Relaxed structures from a DFT study of interstitial As in ZrO2 (Pca21)

They can include metastable forms and reference structures, such as a clean host or a free molecule. Learned potentials proposed many of the starting structures, and made any amorphous part.

A periodic cell (AsO64Zr32, charge -1), relaxed in r2SCAN:
97
Lattice="10.5722 0 0 5.2861 -10.1442 0 5.2861 0 -10.1948" pbc="T T T"
Zr 8.079 -1.157 -10.179
Zr 18.587 -6.341 -10.149
Zr 10.881 -3.998 -9.915
O 9.856 -2.163 -9.931
O 19.889 -9.963 -8.996
O 14.578 -9.883 -8.971
O 6.675 -0.203 -8.983
O 11.954 -0.222 -9.006
O 17.268 -5.268 -8.903
O 9.339 -4.911 -8.86
O 14.655 -4.903 -8.919
O 12.071 -5.351 -8.822
O 16.587 -7.949 -8.456
O 13.942 -7.266 -8.361
O 5.95 -2.921 -8.353
O 13.898 -2.158 -8.365
O 11.248 -7.998 -8.333
O 8.645 -7.288 -8.323
O 11.314 -3.015 -8.08
O 8.415 -2.019 -7.977
Zr 10.339 -1.242 -7.757
Zr 13.056 -8.969 -7.704
Zr 18.306 -8.992 -7.702
Zr 15.705 -6.283 -7.666
Zr 5.115 -1.178 -7.711
Zr 10.405 -6.282 -7.602
Zr 7.738 -3.894 -7.614
Zr 13.125 -3.883 -7.59
O 9.187 -9.912 -6.479
O 6.522 -0.189 -6.455
O 11.763 -0.189 -6.475
O 14.459 -9.924 -6.424
O 6.498 -5.269 -6.357
O 14.461 -4.898 -6.358
O 11.803 -5.283 -6.336
O 9.133 -4.867 -6.336
O 12.508 -7.921 -5.867
O 4.574 -2.166 -5.91
O 7.217 -7.95 -5.845
O 15.153 -7.252 -5.842
O 9.847 -7.185 -5.766
O 7.209 -2.941 -5.757
O 12.558 -2.944 -5.753
O 9.923 -2.151 -5.752
Zr 16.001 -8.972 -5.162
Zr 10.76 -8.889 -5.25
Zr 8.119 -1.212 -5.218
Zr 13.334 -1.152 -5.211
Zr 8.04 -6.223 -5.059
Zr 13.379 -6.231 -5.093
Zr 5.412 -3.867 -5.133
Zr 10.749 -3.899 -5.096
O 9.195 -9.697 -4.015
O 6.774 -0.09 -4.003
O 14.622 -9.964 -3.884
O 11.92 -0.159 -3.904
O 11.972 -5.311 -3.811
O 6.663 -5.182 -3.769
O 14.625 -4.862 -3.812
O 9.326 -4.849 -3.807
O 3.253 -1.995 -3.482
O 5.941 -2.724 -3.436
O 11.219 -8.022 -3.266
O 5.963 -7.93 -3.281
O 13.925 -7.279 -3.324
O 8.562 -7.174 -3.207
O 11.26 -2.901 -3.249
O 8.574 -2.173 -3.242
Zr 5.139 -0.741 -2.874
Zr 13.094 -8.954 -2.622
Zr 7.693 -8.936 -2.612
Zr 10.402 -6.246 -2.571
Zr 10.399 -1.182 -2.621
Zr 5.084 -6.233 -2.489
Zr 7.743 -3.87 -2.49
Zr 13.048 -3.842 -2.513
As 4.804 -2.86 -1.755
O 9.184 -9.987 -1.36
O 1.234 -0.208 -1.352
O 6.528 -0.209 -1.386
O 14.453 -9.96 -1.344
O 3.667 -5.193 -1.279
O 11.706 -5.239 -1.261
O 9.136 -4.887 -1.28
O 6.543 -5.391 -1.194
O 12.503 -8.003 -0.774
O 7.255 -8.035 -0.684
O 4.581 -7.339 -0.699
O 9.877 -7.277 -0.73
O 1.981 -2.896 -0.652
O 9.918 -2.158 -0.733
O 7.383 -2.986 -0.534
Zr 5.446 -9 -0.051
Zr 10.734 -9.005 -0.074
Zr 8.106 -1.182 -0.058
Zr 8.12 -6.299 -0.022
Zr 10.71 -3.89 -0.006

A periodic cell (AsO64Zr32, charge -2, atomic moments summing to 0.7 μB), relaxed in r2SCAN:
97
Lattice="10.5722 0 0 5.2861 -10.1442 0 5.2861 0 -10.1948" pbc="T T T"
Zr 10.732 -3.916 -10.192
Zr 8.117 -1.171 -10.189
O 11.989 -0.262 -9.075
O 20.005 -10.027 -8.988
O 12.031 -5.292 -8.965
O 17.31 -5.292 -8.957
O 14.663 -4.904 -8.96
O 14.697 -9.975 -8.884
O 9.369 -4.93 -8.931
O 6.77 -0.197 -8.928
O 13.961 -7.302 -8.658
O 16.657 -7.984 -8.482
O 8.705 -7.317 -8.375
O 6.023 -2.929 -8.368
O 8.672 -2.233 -8.369
O 13.974 -2.216 -8.399
O 11.36 -7.993 -8.299
O 11.303 -2.953 -8.329
Zr 18.39 -9.115 -7.886
Zr 15.699 -6.323 -7.765
Zr 10.462 -6.299 -7.664
Zr 7.794 -3.931 -7.698
Zr 13.103 -3.924 -7.691
Zr 5.216 -1.195 -7.659
Zr 10.453 -1.215 -7.609
Zr 13.211 -8.851 -7.547
O 12.081 -0.521 -6.614
O 9.28 -9.946 -6.451
O 14.712 -7.631 -6.467
O 6.622 -5.36 -6.423
O 11.909 -5.324 -6.42
O 14.547 -4.926 -6.432
O 9.284 -4.804 -6.415
O 6.581 -0.214 -6.392
O 14.463 -10.084 -6.305
O 9.951 -7.167 -5.752
O 7.245 -2.979 -5.835
O 12.623 -3.007 -5.769
O 4.634 -2.223 -5.808
O 9.917 -2.225 -5.77
O 12.499 -7.998 -5.658
As 7.216 -8.238 -5.566
Zr 13.403 -1.183 -5.165
Zr 10.741 -8.982 -5.14
Zr 13.488 -6.216 -5.079
Zr 5.472 -4.017 -5.106
Zr 10.854 -3.909 -5.14
Zr 8.067 -1.266 -5.121
Zr 8.253 -6.009 -5.043
Zr 15.47 -8.615 -4.789
O 15.615 -6.546 -4.646
O 9.297 -9.948 -3.875
O 6.617 -0.258 -3.874
O 11.867 -0.296 -3.885
O 14.445 -10.039 -3.752
O 12.021 -5.324 -3.837
O 6.825 -5.136 -3.792
O 9.446 -4.825 -3.812
O 14.521 -4.67 -3.767
O 13.858 -7.379 -3.263
O 5.985 -2.885 -3.263
O 8.636 -2.204 -3.266
O 11.204 -8.049 -3.213
O 11.279 -2.941 -3.247
O 3.285 -2.114 -3.21
O 8.6 -7.137 -3.104
O 5.801 -8.174 -2.835
Zr 7.709 -8.964 -2.657
Zr 10.453 -6.281 -2.562
Zr 5.108 -6.231 -2.577
Zr 5.074 -1.21 -2.602
Zr 10.441 -1.187 -2.603
Zr 12.953 -9.064 -2.538
Zr 13.04 -3.864 -2.54
Zr 7.799 -3.844 -2.51
O 14.466 -9.983 -1.279
O 9.144 -9.94 -1.298
O 6.503 -5.265 -1.303
O 11.826 -5.28 -1.286
O 3.872 -4.932 -1.278
O 9.2 -4.863 -1.297
O 1.27 -0.262 -1.293
O 6.494 -0.249 -1.33
O 9.903 -2.232 -0.763
O 7.282 -8.011 -0.72
O 12.54 -8.033 -0.713
O 9.957 -7.23 -0.738
O 1.976 -2.911 -0.662
O 7.24 -2.929 -0.68
O 4.604 -2.209 -0.719
O 4.613 -7.246 -0.635
Zr 5.539 -8.976 -0.067
Zr 10.706 -8.996 -0.057
Zr 8.113 -6.273 -0.125
Zr 13.414 -6.324 -0.008
Zr 10.774 -3.915 -0.027
Zr 8.158 -1.236 -0.048

A periodic cell (AsO64Zr32, charge +4, atomic moments summing to 0.8 μB), relaxed in r2SCAN:
97
Lattice="10.5722 0 0 5.2861 -10.1442 0 5.2861 0 -10.1948" pbc="T T T"
Zr 15.977 -3.932 -10.152
Zr 13.311 -1.254 -10.192
Zr 10.616 -8.996 -10.096
Zr 13.359 -6.215 -10.13
Zr 18.627 -6.217 -10.121
Zr 10.697 -3.94 -10.147
O 14.562 -9.962 -8.959
O 11.907 -0.219 -8.984
O 19.832 -10.01 -8.887
O 11.962 -5.284 -8.901
O 17.258 -5.249 -8.901
O 9.333 -4.932 -8.909
O 14.625 -4.944 -8.918
O 6.638 -0.234 -8.878
O 8.669 -7.352 -8.461
O 11.348 -2.857 -8.491
O 13.967 -2.259 -8.457
O 16.542 -7.979 -8.422
O 13.937 -7.307 -8.389
O 6.017 -2.847 -8.443
O 8.646 -2.2 -8.442
O 11.255 -8.027 -8.28
Zr 13.085 -9.031 -7.68
Zr 18.253 -9.035 -7.748
Zr 13.069 -3.925 -7.685
Zr 7.779 -3.839 -7.671
Zr 10.426 -1.166 -7.675
Zr 10.415 -6.314 -7.627
Zr 15.704 -6.308 -7.616
Zr 5.089 -1.205 -7.602
O 8.979 -10.114 -6.402
O 14.47 -9.988 -6.372
O 11.85 -5.34 -6.369
O 6.537 -5.245 -6.384
O 14.483 -4.897 -6.389
O 9.198 -4.817 -6.409
O 11.757 -0.176 -6.377
O 6.603 -0.223 -6.231
O 12.508 -2.957 -5.974
O 9.944 -2.3 -5.981
O 7.393 -7.916 -5.863
O 7.272 -2.883 -5.882
O 4.537 -2.273 -5.899
O 12.664 -7.996 -5.797
O 15.247 -7.271 -5.817
O 9.859 -7.152 -5.821
Zr 8.079 -6.02 -5.173
Zr 10.811 -3.951 -5.157
Zr 13.481 -6.196 -5.104
Zr 5.503 -3.864 -5.129
Zr 8.387 -1.332 -5.081
Zr 16.163 -8.963 -5.031
Zr 13.377 -1.477 -4.985
Zr 9.148 -8.775 -4.888
As 11.707 -9.127 -4.84
O 7.532 -9.851 -3.962
O 10.042 -0.208 -3.882
O 4.847 -0.141 -3.924
O 12.806 -9.988 -3.835
O 6.753 -5.232 -3.793
O 12.053 -5.234 -3.799
O 9.427 -4.939 -3.827
O 14.699 -4.879 -3.824
O 11.597 -2.666 -3.607
O 6.191 -2.788 -3.469
O 8.681 -7.35 -3.439
O 14.029 -7.295 -3.401
O 11.424 -7.943 -3.348
O 8.845 -2.361 -3.326
O 3.534 -2.291 -3.267
O 6.065 -7.919 -3.191
Zr 5.133 -6.258 -2.56
Zr 10.449 -6.273 -2.568
Zr 7.793 -3.895 -2.53
Zr 13.086 -3.912 -2.538
Zr 10.544 -1.429 -2.358
Zr 5.276 -1.424 -2.325
Zr 13.278 -8.699 -2.175
Zr 7.768 -8.715 -2.127
O 9.115 -10.098 -1.314
O 11.745 -5.213 -1.27
O 3.829 -4.965 -1.253
O 9.138 -4.984 -1.274
O 1.189 -0.074 -1.259
O 6.512 -0.058 -1.317
O 14.438 -10.113 -1.238
O 6.486 -5.241 -1.24
O 9.505 -7.516 -1.007
O 6.933 -2.699 -0.986
O 12.214 -2.698 -0.992
O 14.828 -7.519 -0.943
O 9.624 -2.405 -0.774
O 12.217 -7.757 -0.725
O 4.363 -2.358 -0.717
O 6.94 -7.812 -0.532
Zr 10.631 -8.997 -0.046
Zr 2.726 -1.219 -0.004

A periodic cell (AsO128Zr64, charge -3), relaxed in r2SCAN:
193
Lattice="0 10.1442 10.1948 0 10.1442 -10.1948 -10.5722 10.1442 0" pbc="T T T"
O -1.202 10.274 -8.986
O -6.487 15.418 -8.951
O -3.841 15.051 -8.947
O -9.136 20.102 -8.916
O -1.886 12.991 -8.397
O -7.218 18.114 -8.336
Zr -2.789 11.212 -7.823
Zr -0.124 8.954 -7.658
Zr -5.453 14.012 -7.734
Zr -8.072 16.382 -7.661
O -1.233 10.359 -6.483
O -6.434 12.692 -6.467
O -4.008 15.012 -6.402
O -6.661 15.383 -6.397
O -9.271 20.066 -6.38
O -0.713 7.961 -5.85
O -0.615 13.159 -5.75
O -8.621 17.39 -5.811
O -3.344 17.389 -5.815
O -5.977 18.076 -5.786
O -8.605 22.453 -5.814
As -3.239 11.972 -5.415
Zr -10.392 21.487 -5.152
Zr -2.504 9.078 -5.14
Zr -5.127 16.32 -5.079
Zr -10.42 16.411 -5.125
Zr -7.749 19.098 -5.1
Zr -7.703 14.103 -5.018
Zr -2.389 14.296 -5.03
Zr -5.631 11.722 -4.804
O -5.62 13.759 -4.588
O -1.201 10.324 -3.851
O -9.165 20.126 -3.851
O -3.873 20.105 -3.869
O -1.231 5.283 -3.832
O -3.997 9.766 -3.786
O -9.197 15.02 -3.821
O -3.783 15.174 -3.762
O -1.145 15.483 -3.775
O -6.666 15.686 -3.75
O -6.505 20.513 -3.834
O -9.13 25.184 -3.837
O -6.681 10.319 -3.72
O -9.892 17.423 -3.29
O -1.951 18.139 -3.272
O -9.893 22.478 -3.286
O -7.233 23.185 -3.293
O -1.945 7.983 -3.235
O -4.595 17.443 -3.249
O -7.305 18.223 -3.186
O -7.372 13.045 -3.11
O -1.978 13.171 -3.033
O -4.786 12.153 -2.778
Zr -0.178 3.908 -2.559
Zr -2.8 6.281 -2.572
Zr -0.18 8.996 -2.568
Zr -2.875 11.34 -2.635
Zr -5.47 19.113 -2.566
Zr -8.102 21.48 -2.586
Zr -5.447 8.958 -2.55
Zr -8.185 11.299 -2.49
Zr -0.154 14.013 -2.518
Zr -5.502 14.093 -2.528
Zr -8.152 16.463 -2.528
Zr -2.78 16.464 -2.485
O -1.427 5.267 -1.273
O -4.031 9.924 -1.26
O -1.412 10.382 -1.311
O -4.073 15.041 -1.255
O -9.372 15.052 -1.264
O -6.729 15.42 -1.257
O -9.348 20.117 -1.277
O -4.077 20.124 -1.347
O -6.728 20.509 -1.257
O -9.354 25.22 -1.295
O -6.719 10.335 -1.233
O -1.416 15.433 -1.238
O -0.71 18.081 -0.773
O -8.661 22.522 -0.812
O -3.336 22.474 -0.768
O -5.974 23.189 -0.834
O -0.697 2.902 -0.711
O -3.316 7.258 -0.694
O -5.975 7.973 -0.67
O -0.697 7.986 -0.714
O -8.65 17.429 -0.667
O -3.37 17.415 -0.698
O -5.987 18.12 -0.705
O -8.622 27.56 -0.719
O -8.644 12.312 -0.636
O -3.284 12.293 -0.604
O -6.004 13.096 -0.587
O -0.635 13.089 -0.609
Zr -5.098 11.352 -0.059
Zr -2.466 19.106 -0.059
Zr -5.147 21.485 -0.054
Zr -7.755 24.205 -0.108
Zr -2.483 3.876 -0.013
Zr -5.088 6.263 -0.039
Zr -7.748 8.958 0.016
Zr -2.466 9.004 -0.033
Zr -10.416 11.348 0.002
Zr -7.772 14.042 0.008
Zr -2.468 14.032 0
Zr -10.428 16.42 0.014
Zr -5.138 16.41 0.015
Zr -7.768 19.142 0.028
Zr -10.363 21.487 0.016
Zr -10.406 26.549 0.001
O -3.89 20.084 1.122
O -9.121 25.167 1.248
O -1.226 5.258 1.28
O -3.857 9.957 1.268
O -6.482 10.348 1.285
O -1.2 10.357 1.257
O -9.164 15.034 1.28
O -3.845 15.035 1.286
O -6.515 15.41 1.276
O -1.204 15.416 1.291
O -9.121 20.134 1.287
O -6.474 20.504 1.323
O -7.185 23.142 1.514
O -4.492 22.515 1.698
O -4.573 7.263 1.826
O -1.921 7.991 1.84
O -7.227 18.085 1.811
O -1.909 18.084 1.772
O -9.833 27.525 1.826
O -9.869 12.308 1.869
O -4.589 12.323 1.851
O -1.92 13.046 1.864
O -7.251 13.063 1.882
O -9.877 17.411 1.855
O -4.585 17.375 1.858
O -9.792 22.488 1.908
Zr -2.804 6.287 2.516
Zr -5.434 8.962 2.542
Zr -0.121 9.011 2.542
Zr -8.06 11.319 2.54
Zr -2.805 11.338 2.516
Zr -5.438 14.037 2.534
Zr -0.144 14.045 2.536
Zr -8.077 16.393 2.528
Zr -0.16 3.881 2.556
Zr -2.796 16.434 2.571
Zr -5.449 19.103 2.575
Zr -7.944 21.626 2.671
O -3.808 19.735 3.542
O -1.345 5.376 3.805
O -4.046 9.949 3.801
O -6.672 10.326 3.824
O -1.417 10.351 3.798
O -9.306 15.034 3.811
O -4.053 15.006 3.82
O -6.688 15.412 3.809
O -1.398 15.406 3.819
O -9.331 20.145 3.835
O -9.322 25.181 3.807
O -6.695 20.389 3.904
O -0.67 8.013 4.41
O -3.331 12.322 4.369
O -5.976 13.038 4.373
O -0.695 13.051 4.388
O -8.621 17.407 4.357
O -5.996 18.069 4.398
O -3.299 17.329 4.481
O -8.66 22.489 4.581
Zr -2.485 8.965 5.058
Zr -5.112 11.327 5.068
Zr -7.754 14.044 5.07
Zr -2.476 14.042 5.075
Zr -10.358 16.431 5.073
Zr -5.094 16.404 5.097
Zr -7.784 19.096 5.112
Zr -10.43 21.483 5.101
O -1.263 10.347 6.349
O -6.512 15.397 6.342
O -3.851 15.01 6.364
O -9.222 20.075 6.384
O -4.576 12.338 6.882
O -1.95 13.053 6.916
O -9.844 17.432 6.906
O -7.217 18.084 6.922
O -4.633 17.315 7.02
O -9.959 22.424 7.022
Zr -0.178 8.978 7.61
Zr -2.819 11.331 7.598
Zr -5.43 14.049 7.592
Zr -8.091 16.407 7.621
O -1.424 10.346 8.888
O -4.052 15.019 8.907
O -6.679 15.448 8.879
O -9.378 20.09 8.946

A periodic cell (AsO128Zr64, charge -1), relaxed in r2SCAN:
193
Lattice="0 10.1442 10.1948 0 10.1442 -10.1948 -10.5722 10.1442 0" pbc="T T T"
O -1.194 10.294 -8.995
O -3.849 14.989 -8.914
O -6.499 15.379 -8.949
O -9.147 20.096 -8.945
O -1.88 12.974 -8.466
O -7.227 18.063 -8.382
Zr -2.794 11.281 -7.791
Zr -0.163 8.949 -7.686
Zr -5.436 14.006 -7.695
Zr -8.086 16.37 -7.672
O -1.415 10.332 -6.447
O -6.706 15.404 -6.408
O -1.472 15.358 -6.354
O -9.337 20.108 -6.416
O -4.104 14.989 -6.336
O -3.334 12.334 -6.139
O -6.064 12.98 -5.972
O -8.637 17.421 -5.85
O -8.63 22.499 -5.886
O -0.714 7.975 -5.847
O -0.764 13.017 -5.761
O -3.336 17.386 -5.817
O -6 18.108 -5.806
Zr -5.086 11.326 -5.266
Zr -2.478 9.003 -5.125
Zr -7.746 14.039 -5.141
Zr -10.394 16.423 -5.115
Zr -5.108 16.41 -5.108
Zr -7.761 19.13 -5.125
Zr -10.416 21.471 -5.137
Zr -2.624 13.886 -5.01
O -4.25 12.744 -3.985
O -3.912 10.07 -3.87
O -1.234 10.345 -3.902
O -6.496 10.373 -3.901
O -6.49 15.398 -3.883
O -9.155 20.12 -3.866
O -3.881 20.085 -3.859
O -6.505 20.516 -3.882
O -1.205 5.282 -3.818
O -9.124 15.032 -3.834
O -3.834 15.157 -3.789
O -1.225 15.364 -3.8
O -9.175 25.181 -3.815
O -1.952 7.973 -3.295
O -7.134 13.009 -3.32
O -9.859 17.434 -3.305
O -4.585 17.427 -3.258
O -7.232 18.125 -3.292
O -1.936 18.102 -3.272
O -9.882 22.474 -3.296
O -7.292 23.231 -3.209
O -1.952 13.032 -3.075
Zr -5.481 8.941 -2.678
Zr -5.333 13.965 -2.692
Zr -0.16 3.885 -2.588
Zr -0.174 9.019 -2.629
Zr -8.063 11.337 -2.596
Zr -8.077 16.423 -2.589
Zr -5.448 19.13 -2.605
Zr -8.082 21.475 -2.581
Zr -2.793 6.258 -2.544
Zr -0.167 14.024 -2.529
Zr -2.776 16.425 -2.521
Zr -2.984 11.403 -2.447
O -4.919 12.084 -1.842
O -3.888 9.657 -1.4
O -1.435 5.256 -1.275
O -6.751 10.203 -1.335
O -1.384 10.374 -1.347
O -9.436 15.117 -1.316
O -6.735 15.344 -1.349
O -9.334 20.074 -1.315
O -4.05 20.072 -1.328
O -6.706 20.452 -1.318
O -9.347 25.17 -1.281
O -4.077 14.847 -1.223
O -1.434 15.389 -1.242
O -0.684 7.973 -0.792
O -8.601 12.402 -0.793
O -0.711 18.077 -0.76
O -3.326 22.446 -0.754
O -5.998 23.169 -0.76
O -0.665 2.905 -0.744
O -3.288 7.166 -0.652
O -5.939 7.983 -0.7
O -3.375 17.339 -0.702
O -8.629 17.366 -0.702
O -5.997 18.052 -0.714
O -8.64 22.455 -0.738
O -8.645 27.527 -0.749
O -0.663 13.072 -0.621
O -3.141 12.044 -0.203
Zr -5.063 10.788 -0.114
Zr -2.48 19.077 -0.073
Zr -5.125 21.459 -0.077
Zr -2.487 3.871 -0.039
Zr -5.109 6.246 -0.009
Zr -7.803 8.896 -0.012
Zr -2.39 8.92 -0.043
Zr -10.405 11.349 -0.038
Zr -8.005 14.222 -0.047
Zr -5.166 16.315 0.013
Zr -10.479 16.436 0.005
Zr -7.762 19.086 -0.03
Zr -10.408 21.449 -0.039
Zr -7.759 24.172 -0.047
Zr -10.434 26.506 -0.014
Zr -2.471 13.956 0.09
As -5.796 13.083 0.326
O -1.21 10.291 1.239
O -3.877 20.046 1.197
O -9.149 20.109 1.239
O -6.5 20.477 1.214
O -1.248 5.246 1.283
O -3.868 9.822 1.281
O -6.522 10.255 1.263
O -9.265 15.055 1.314
O -3.819 15.068 1.349
O -1.201 15.373 1.291
O -6.667 15.577 1.289
O -9.144 25.157 1.26
O -4.586 22.455 1.711
O -1.906 7.905 1.8
O -9.825 12.352 1.8
O -7.172 13.046 1.751
O -9.873 17.432 1.799
O -1.936 18.095 1.785
O -9.9 22.449 1.845
O -7.237 23.164 1.76
O -9.867 27.542 1.793
O -4.605 7.194 1.875
O -4.611 17.367 1.85
O -7.275 18.171 1.88
O -1.988 13.088 2.035
Zr -0.16 8.973 2.533
Zr -8.098 11.288 2.512
Zr -5.461 19.084 2.487
Zr -8.082 21.477 2.499
Zr -0.227 3.882 2.578
Zr -2.804 6.223 2.559
Zr -5.443 8.906 2.574
Zr -2.818 11.31 2.553
Zr -0.137 14.024 2.569
Zr -8.13 16.437 2.559
Zr -2.774 16.421 2.567
O -4.669 12.14 2.699
Zr -5.409 14.08 2.682
O -3.996 9.851 3.816
O -6.703 10.332 3.788
O -1.394 10.342 3.787
O -9.385 15.036 3.834
O -6.706 15.419 3.826
O -1.381 15.437 3.835
O -9.338 20.091 3.801
O -4.043 20.064 3.751
O -6.705 20.46 3.752
O -9.327 25.179 3.818
O -4 15.018 3.884
O -8.627 22.468 4.348
O -0.711 7.947 4.358
O -8.651 17.4 4.402
O -3.344 17.417 4.389
O -5.979 18.113 4.396
O -0.627 13.087 4.455
O -6.004 13.146 4.596
O -3.145 12.202 4.674
Zr -5.056 11.38 4.973
Zr -7.769 19.115 5.04
Zr -2.478 8.962 5.069
Zr -7.8 14.049 5.113
Zr -2.434 14.035 5.121
Zr -10.467 16.372 5.105
Zr -5.11 16.406 5.099
Zr -10.389 21.474 5.066
O -1.208 10.33 6.34
O -3.85 15.033 6.39
O -6.523 15.443 6.37
O -9.133 20.101 6.352
O -9.88 17.404 6.922
O -4.572 17.399 6.92
O -7.23 18.106 6.899
O -9.828 22.476 6.899
O -4.611 12.311 6.954
O -1.923 13.073 6.997
Zr -0.151 8.977 7.62
Zr -2.823 11.329 7.57
Zr -5.458 14.029 7.607
Zr -8.103 16.39 7.616
O -1.425 10.334 8.875
O -4.082 15.004 8.914
O -6.707 15.427 8.907
O -9.358 20.128 8.908

A periodic cell (AsO128Zr64, charge +1), relaxed in r2SCAN:
193
Lattice="0 10.1442 10.1948 0 10.1442 -10.1948 -10.5722 10.1442 0" pbc="T T T"
O -1.301 10.412 -8.96
O -9.378 20.07 -8.991
O -3.893 15.033 -8.93
O -6.521 15.423 -8.923
O -1.979 13.091 -8.337
O -7.24 18.122 -8.348
Zr -2.82 11.339 -7.654
Zr -5.461 14.034 -7.66
As -9.348 21.427 -7.674
Zr -0.261 8.939 -7.617
Zr -8.104 16.391 -7.632
O -1.482 10.27 -6.353
O -4.05 15.003 -6.382
O -6.706 15.356 -6.385
O -9.361 19.717 -6.17
O -6.546 20.334 -6.186
O -0.678 13.018 -5.863
O -6.005 17.982 -5.851
O -0.799 7.86 -5.842
O -3.342 12.314 -5.783
O -5.991 13.015 -5.827
O -3.359 17.394 -5.835
O -8.582 17.254 -5.729
O -8.496 22.426 -5.725
Zr -2.51 8.951 -5.075
Zr -5.135 11.328 -5.095
Zr -7.771 14.021 -5.112
Zr -2.456 14.004 -5.107
Zr -5.114 16.336 -5.096
Zr -10.413 16.377 -5.117
Zr -10.374 21.409 -5.129
Zr -7.771 19.016 -5.037
O -1.236 5.262 -3.832
O -3.87 9.957 -3.805
O -6.507 10.32 -3.812
O -1.207 10.326 -3.83
O -9.165 14.998 -3.825
O -3.853 14.998 -3.825
O -6.51 15.385 -3.826
O -1.202 15.383 -3.829
O -9.119 20.112 -3.758
O -3.818 20.091 -3.779
O -9.137 25.179 -3.818
O -6.471 20.456 -3.732
O -7.215 13.016 -3.289
O -1.935 13.026 -3.263
O -9.877 17.413 -3.286
O -4.58 17.391 -3.273
O -1.919 18.066 -3.301
O -9.857 22.495 -3.298
O -7.188 23.176 -3.284
O -1.946 7.966 -3.245
O -4.593 12.315 -3.229
O -7.212 18.075 -3.214
Zr -0.18 3.893 -2.59
Zr -8.093 11.32 -2.592
Zr -2.8 11.328 -2.561
Zr -0.149 14.025 -2.552
Zr -8.117 16.382 -2.568
Zr -2.802 16.382 -2.572
Zr -2.803 6.261 -2.547
Zr -5.462 8.963 -2.544
Zr -0.156 8.974 -2.547
Zr -5.464 14.021 -2.542
Zr -5.443 19.079 -2.5
Zr -8.087 21.484 -2.54
O -1.432 5.273 -1.273
O -4.064 9.946 -1.272
O -1.436 10.357 -1.273
O -9.393 15.043 -1.287
O -4.068 15.027 -1.28
O -6.737 15.402 -1.291
O -1.425 15.423 -1.278
O -4.078 20.124 -1.256
O -9.36 25.2 -1.27
O -6.711 10.35 -1.242
O -9.368 20.119 -1.25
O -6.732 20.486 -1.231
O -0.813 2.854 -0.854
O -8.673 12.356 -0.835
O -3.36 17.434 -0.762
O -3.364 7.268 -0.716
O -6.018 7.971 -0.705
O -0.723 7.999 -0.708
O -3.377 12.337 -0.692
O -6.033 13.039 -0.678
O -0.724 13.045 -0.716
O -8.654 17.424 -0.74
O -6.007 18.129 -0.686
O -0.712 18.115 -0.723
O -8.662 22.508 -0.734
O -3.365 22.48 -0.707
O -6.004 23.187 -0.72
O -8.637 27.574 -0.702
Zr -10.488 11.314 -0.21
Zr -5.119 11.32 -0.055
Zr -5.113 16.439 -0.051
Zr -2.509 3.899 -0.005
Zr -5.135 6.247 -0.022
Zr -7.764 8.965 0.03
Zr -2.493 8.979 0.003
Zr -2.473 14.049 -0.031
Zr -7.85 14.053 -0.046
Zr -10.422 16.438 -0.025
Zr -7.799 19.124 0.012
Zr -2.51 19.129 -0.013
Zr -10.423 21.48 -0.001
Zr -5.152 21.477 0.01
Zr -7.784 24.191 0.002
Zr -10.419 26.567 0.01
O -9.191 15.137 1.244
O -6.517 15.59 1.235
O -1.258 5.312 1.264
O -3.862 10.011 1.291
O -6.449 10.313 1.318
O -1.234 10.352 1.275
O -3.861 15.064 1.257
O -1.237 15.409 1.269
O -9.168 20.128 1.278
O -3.895 20.094 1.284
O -6.524 20.497 1.296
O -9.162 25.177 1.274
O -9.956 12.602 1.404
O -4.575 7.239 1.8
O -1.966 7.98 1.843
O -2.031 13.038 1.828
O -9.882 17.445 1.822
O -4.579 17.409 1.831
O -1.959 18.112 1.791
O -9.892 22.483 1.829
O -4.591 22.471 1.836
O -7.238 23.18 1.819
O -4.848 12.334 1.928
O -7.32 13.403 1.851
O -7.262 18.161 1.869
O -9.88 27.535 1.871
Zr -0.222 4.009 2.536
Zr -2.817 6.257 2.537
Zr -0.174 8.987 2.531
Zr -0.184 14.031 2.534
Zr -5.405 14.307 2.476
Zr -8.108 16.437 2.53
Zr -5.457 19.117 2.546
Zr -5.412 8.856 2.592
Zr -2.815 11.326 2.576
Zr -2.788 16.435 2.558
Zr -8.098 21.478 2.552
Zr -6.873 11.748 2.806
O -1.418 5.284 3.823
O -1.431 10.342 3.814
O -9.35 15.022 3.821
O -4.062 15.058 3.833
O -6.682 15.419 3.821
O -1.44 15.381 3.812
O -9.363 20.097 3.815
O -4.095 20.109 3.835
O -6.724 20.484 3.838
O -9.371 25.125 3.808
O -4.026 9.919 3.857
O -5.985 12.953 4.278
O -0.698 7.963 4.375
O -3.358 12.318 4.401
O -0.726 13.017 4.353
O -8.637 17.393 4.386
O -3.381 17.412 4.373
O -6 18.109 4.388
O -8.64 22.463 4.383
Zr -2.456 8.935 5.083
Zr -2.486 14.036 5.084
Zr -7.781 14.061 5.12
Zr -10.406 16.406 5.097
Zr -5.13 16.432 5.119
Zr -7.774 19.107 5.082
Zr -10.419 21.469 5.083
Zr -5.014 11.255 5.239
O -1.211 10.317 6.361
O -3.872 15.03 6.376
O -6.512 15.406 6.374
O -9.154 20.086 6.351
O -1.942 13.025 6.87
O -9.858 17.389 6.922
O -4.586 17.411 6.938
O -7.224 18.099 6.928
O -9.883 22.459 6.909
O -4.556 12.342 6.96
Zr -0.162 8.931 7.61
Zr -2.784 11.361 7.664
Zr -5.458 14.051 7.655
Zr -8.091 16.413 7.654
O -1.439 10.299 8.874
O -4.068 15.032 8.923
O -6.709 15.415 8.919
O -9.339 20.082 8.875
